Relaxed structures: Fe2CoGa

In Fe2CoGa, every Fe atom was replaced by Cr or W. Each began in the structure of Fe2CoGa, and the atoms and the lattice relaxed within its symmetry.

Fe2CoGa (Fm-3m), spin-polarized, unstable to distortion according to a learned potential, relaxed in PBE (VASP):
{"group": "Fm-3m", "cell": {"a": 5.765}, "sites": [["Co", "4a", 0, 0, 0], ["Fe", "8c", 0.25, 0.25, 0.25], ["Ga", "4b", 0, 0, 0.5]]}

W2CoGa (Fm-3m), held on the lattice of Fe2CoGa, spin-polarized, relaxed in PBE (VASP):
{"group": "Fm-3m", "cell": {"a": 5.765}, "sites": [["Co", "4a", 0, 0, 0], ["Ga", "4b", 0, 0, 0.5], ["W", "8c", 0.25, 0.25, 0.25]]}
